Relaxed structures: ScTi2VO6

One point defect at a time was put into ScTi2VO6: Sc vacancy; Ti vacancy (site 2 of 2); Ti interstitial. The perfect cell has 40 atoms. Its lattice was held, and the atoms relaxed.

ScTi2VO6 (R3), spin-polarized, relaxed in r2SCAN:
{"group": "R3", "cell": {"a": 5.15, "c": 13.933}, "sites": [["O", "9b", 0.0155, 0.6435, 0.5581], ["O", "9b", 0.0192, 0.3746, 0.0585], ["Sc", "3a", 0, 0, 0.9995], ["Ti", "3a", 0, 0, 0.2897], ["Ti", "3a", 0, 0, 0.7946], ["V", "3a", 0, 0, 0.4905]]}

A neutral Sc vacancy in ScTi2VO6 (R3), 40-atom cell, spin-polarized, relaxed in r2SCAN:
{"group": "R3", "cell": {"a": 10.301, "c": 13.933}, "sites": [["O", "9b", 0.0042, 0.1862, 0.4381], ["O", "9b", 0.0074, 0.8064, 0.9429], ["O", "9b", 0.0081, 0.6885, 0.4409], ["O", "9b", 0.0086, 0.318, 0.9425], ["O", "9b", 0.0108, 0.1652, 0.1154], ["O", "9b", 0.0112, 0.8541, 0.6068], ["O", "9b", 0.1721, 0.1517, 0.2711], ["O", "9b", 0.1748, 0.0212, 0.7746], ["Sc", "9b", 0.0064, 0.5037, 0.9988], ["Ti", "3a", 0, 0, 0.1988], ["Ti", "3a", 0, 0, 0.7106], ["Ti", "9b", 0.017, 0.5061, 0.7121], ["Ti", "9b", 0.1669, 0.8264, 0.5433], ["V", "3a", 0, 0, 0.5053], ["V", "9b", 0.0007, 0.5027, 0.5096]]}

A neutral Sc vacancy in ScTi2VO6 (R3), 40-atom cell, spin-polarized, relaxed in PBEsol:
{"group": "R3", "cell": {"a": 10.168, "c": 13.966}, "sites": [["O", "9b", 0.0028, 0.1809, 0.4393], ["O", "9b", 0.0043, 0.1646, 0.1148], ["O", "9b", 0.0069, 0.8099, 0.9429], ["O", "9b", 0.0082, 0.8534, 0.6064], ["O", "9b", 0.0088, 0.6577, 0.108], ["O", "9b", 0.0103, 0.32, 0.9418], ["O", "9b", 0.1747, 0.0169, 0.7746], ["O", "9b", 0.175, 0.1533, 0.2712], ["Sc", "9b", 0.0075, 0.5035, 0.0004], ["Ti", "3a", 0, 0, 0.1961], ["Ti", "3a", 0, 0, 0.7102], ["Ti", "9b", 0.0194, 0.509, 0.7101], ["Ti", "9b", 0.1667, 0.8285, 0.541], ["V", "3a", 0, 0, 0.5077], ["V", "9b", 0.0016, 0.5041, 0.5122]]}

A neutral Ti vacancy (site 2 of 2) in ScTi2VO6 (R3), 40-atom cell, spin-polarized, relaxed in r2SCAN:
{"group": "R3", "cell": {"a": 10.301, "c": 13.933}, "sites": [["O", "9b", 0.0023, 0.6523, 0.1043], ["O", "9b", 0.0035, 0.1808, 0.4399], ["O", "9b", 0.0101, 0.3562, 0.6105], ["O", "9b", 0.0108, 0.8249, 0.9412], ["O", "9b", 0.0181, 0.1617, 0.1103], ["O", "9b", 0.0258, 0.8548, 0.5929], ["O", "9b", 0.1561, 0.4738, 0.4466], ["O", "9b", 0.1697, 0.6769, 0.9441], ["Sc", "3a", 0, 0, 0.0051], ["Sc", "9b", 0.1839, 0.3695, 0.3339], ["Ti", "3a", 0, 0, 0.2147], ["Ti", "9b", 0.1682, 0.8236, 0.0474], ["Ti", "9b", 0.1695, 0.3488, 0.5412], ["V", "3a", 0, 0, 0.508], ["V", "9b", 0.1686, 0.3394, 0.8433]]}

A neutral Ti vacancy (site 2 of 2) in ScTi2VO6 (R3), 40-atom cell, spin-polarized, relaxed in PBEsol:
{"group": "R3", "cell": {"a": 10.168, "c": 13.966}, "sites": [["O", "9b", 0.0071, 0.1794, 0.4394], ["O", "9b", 0.0077, 0.356, 0.6101], ["O", "9b", 0.0131, 0.8266, 0.942], ["O", "9b", 0.0136, 0.1618, 0.1121], ["O", "9b", 0.0151, 0.6793, 0.4385], ["O", "9b", 0.0246, 0.8576, 0.5912], ["O", "9b", 0.152, 0.4772, 0.4458], ["O", "9b", 0.166, 0.6753, 0.9441], ["Sc", "3a", 0, 0, 0.0077], ["Sc", "9b", 0.1844, 0.3706, 0.3345], ["Ti", "3a", 0, 0, 0.2133], ["Ti", "9b", 0.1677, 0.824, 0.046], ["Ti", "9b", 0.1704, 0.35, 0.5386], ["V", "3a", 0, 0, 0.5076], ["V", "9b", 0.1692, 0.3388, 0.8463]]}

A neutral Ti interstitial in ScTi2VO6 (R3), 40-atom cell, spin-polarized, relaxed in r2SCAN (doubtful):
{"group": "R3", "cell": {"a": 10.301, "c": 13.933}, "sites": [["O", "9b", 0.0023, 0.3509, 0.1065], ["O", "9b", 0.0033, 0.155, 0.6001], ["O", "9b", 0.0063, 0.6893, 0.943], ["O", "9b", 0.0077, 0.8185, 0.4399], ["O", "9b", 0.0085, 0.1732, 0.9406], ["O", "9b", 0.0169, 0.8568, 0.1179], ["O", "9b", 0.1663, 0.1566, 0.7745], ["O", "9b", 0.1723, 0.4907, 0.9462], ["Sc", "3a", 0, 0, 0.4899], ["Sc", "9b", 0.1702, 0.3431, 0.8385], ["Ti", "3a", 0, 0, 0.2187], ["Ti", "3a", 0, 0, 0.6841], ["Ti", "3a", 0, 0, 0.8607], ["Ti", "9b", 0.0016, 0.4981, 0.7057], ["Ti", "9b", 0.0038, 0.5048, 0.2048], ["V", "3a", 0, 0, 0.029], ["V", "9b", 0.1653, 0.8264, 0.3436]]}

A neutral Ti interstitial in ScTi2VO6 (R3), 40-atom cell, spin-polarized, relaxed in PBEsol:
{"group": "R3", "cell": {"a": 10.168, "c": 13.966}, "sites": [["O", "9b", 0.0011, 0.1583, 0.6003], ["O", "9b", 0.0013, 0.3511, 0.1048], ["O", "9b", 0.0076, 0.1735, 0.9416], ["O", "9b", 0.0077, 0.6875, 0.9439], ["O", "9b", 0.0079, 0.8188, 0.4401], ["O", "9b", 0.0176, 0.8576, 0.1172], ["O", "9b", 0.1687, 0.1576, 0.7734], ["O", "9b", 0.1693, 0.4913, 0.9464], ["Sc", "3a", 0, 0, 0.4937], ["Sc", "9b", 0.1692, 0.342, 0.8395], ["Ti", "3a", 0, 0, 0.2174], ["Ti", "3a", 0, 0, 0.6841], ["Ti", "3a", 0, 0, 0.8603], ["Ti", "9b", 0.0022, 0.4984, 0.7048], ["Ti", "9b", 0.0023, 0.5035, 0.203], ["V", "3a", 0, 0, 0.0289], ["V", "9b", 0.1641, 0.8262, 0.3457]]}
